Relaxed structures: Fe8Au

In Fe8Au, the spins of the Fe atoms were started parallel, alternating in sign from one plane of Fe to the next, or absent. The atoms, the lattice and the sizes of the moments relaxed in each state.

Fe8Au (started in Immm), spins alternating (001) planes, relaxed in PBEsol (VASP) (doubtful: the cells may differ in a second way, such as a distortion that only some of them made, so their differences needn't come from the stated change):
{"group": "I4/mmm", "cell": {"a": 7.413, "c": 3.619}, "sites": [["Au", "2a", 0, 0, 0], ["Fe", "8h", 0.1776, 0.1776, 0.5], ["Fe", "8i", 0, 0.3471, 0]]}

Fe8Au (started in Immm), no spin, relaxed in PBEsol (VASP) (doubtful: the cells may differ in a second way, such as a distortion that only some of them made, so their differences needn't come from the stated change):
{"group": "I4/mmm", "cell": {"a": 7.432, "c": 3.477}, "sites": [["Au", "2a", 0, 0, 0], ["Fe", "8h", 0.1803, 0.1803, 0.5], ["Fe", "8i", 0, 0.3456, 0]]}
